Relaxed structures: GaAl5N6

One point defect at a time was put into GaAl5N6: N vacancy (site 6 of 6); Al vacancy (site 2 of 5); Al vacancy (site 4 of 5). The perfect cell has 36 atoms. Its lattice was held, and the atoms relaxed.

A neutral N vacancy (site 6 of 6) in GaAl5N6 (Cm), 36-atom cell, spin-polarized, relaxed in PBE (VASP):
35
Lattice="-1.8668 0 7.1923 -5.7454 -4.7146 0.0107 5.7454 -4.7146 -0.0107" pbc="T T T"
Al 3.11 -6.264 0.366
Al -2.647 -4.715 0.413
Al 3.11 -3.166 0.366
Ga 0.437 -7.845 0.807
Ga 0.513 -4.715 0.775
Ga 0.437 -1.584 0.807
N 0.282 -6.3 1.969
N -5.435 -4.715 1.952
N 0.282 -3.129 1.969
N -2.352 -7.867 2.268
N -2.357 -4.715 2.297
N -2.352 -1.562 2.268
Al -1.401 -6.281 2.815
Al 4.357 -4.715 2.797
Al -1.401 -3.149 2.815
Al 1.715 -6.288 3.188
Al -4.032 -4.715 3.22
Al 1.715 -3.141 3.188
N 1.641 -4.715 4.247
N -4.114 -6.29 4.285
N -4.114 -3.139 4.285
N -1.031 -6.273 4.708
N -6.785 -4.715 4.7
N -1.031 -3.157 4.708
Al -0.064 -7.855 5.182
Al -0.027 -4.715 5.18
Al -0.064 -1.574 5.182
Al -2.732 -6.271 5.6
Al 2.996 -4.715 5.583
Al -2.732 -3.158 5.6
N -2.841 -7.852 6.643
N -2.841 -1.577 6.643
N -2.882 -4.715 6.655
N -5.442 -6.307 7.062
N -5.442 -3.123 7.062

A neutral Al vacancy (site 2 of 5) in GaAl5N6 (Cm), 36-atom cell, spin-polarized, relaxed in PBE (VASP):
35
Lattice="-1.8668 0 7.1923 -5.7454 -4.7146 0.0107 5.7454 -4.7146 -0.0107" pbc="T T T"
Al 3.09 -6.286 0.369
Al -2.638 -4.714 0.398
Al 3.108 -3.144 0.387
Ga 0.461 -7.875 0.801
Ga 0.461 -4.697 0.801
Ga 0.43 -1.572 0.801
N 0.154 -6.286 1.811
N 0.31 -3.145 1.944
N -5.435 -4.712 1.955
N -2.149 -1.572 2.186
N -2.349 -7.858 2.285
N -2.349 -4.714 2.285
Al -1.418 -6.286 2.836
Al 4.352 -4.696 2.817
Al -1.393 -3.162 2.828
Al -4.02 -4.72 3.191
Al 1.725 -3.137 3.18
N -4.119 -6.286 4.278
N 1.612 -4.549 4.388
N -4.133 -3.308 4.399
N -1.046 -6.286 4.693
N -6.785 -4.717 4.703
N -1.039 -3.141 4.693
Al -0.084 -7.85 5.184
Al -0.084 -4.722 5.184
Al -0.062 -1.572 5.178
Al -2.741 -6.286 5.593
Al 3.034 -4.729 5.58
Al -2.712 -3.128 5.591
N -2.849 -7.862 6.649
N -2.849 -4.71 6.649
N -2.85 -1.572 6.642
N -5.437 -6.286 7.059
N 0.303 -4.713 7.052
N -5.443 -3.145 7.062

A neutral Al vacancy (site 4 of 5) in GaAl5N6 (Cm), 36-atom cell, spin-polarized, relaxed in PBE (VASP):
35
Lattice="-1.8668 0 7.1923 -5.7454 -4.7146 0.0107 5.7454 -4.7146 -0.0107" pbc="T T T"
Al -2.619 -4.728 0.419
Al 3.127 -3.13 0.408
Ga 0.458 -7.842 0.798
Ga 0.458 -4.73 0.798
Ga 0.424 -1.572 0.821
N 0.314 -6.286 1.946
N 0.311 -3.152 1.947
N -5.434 -4.705 1.957
N -2.341 -7.848 2.296
N -2.341 -4.724 2.296
N -2.296 -1.572 2.506
Al -1.389 -6.286 2.813
Al 4.369 -4.689 2.789
Al -1.376 -3.169 2.8
Al 1.717 -6.286 3.209
Al -4.028 -4.719 3.215
Al 1.717 -3.139 3.205
N -4.136 -6.286 4.289
N 1.611 -4.708 4.269
N -4.134 -3.15 4.28
N -1.047 -6.286 4.682
N -6.788 -4.7 4.693
N -1.042 -3.157 4.682
Al -0.068 -7.842 5.158
Al -0.068 -4.731 5.158
Al -0.094 -1.572 5.195
Al -2.742 -6.286 5.587
Al 2.994 -4.683 5.566
Al -2.751 -3.175 5.577
N -2.667 -1.572 6.534
N -2.854 -7.845 6.653
N -2.854 -4.727 6.653
N 0.216 -4.547 6.991
N -5.529 -3.31 7.001
N -5.438 -6.286 7.072
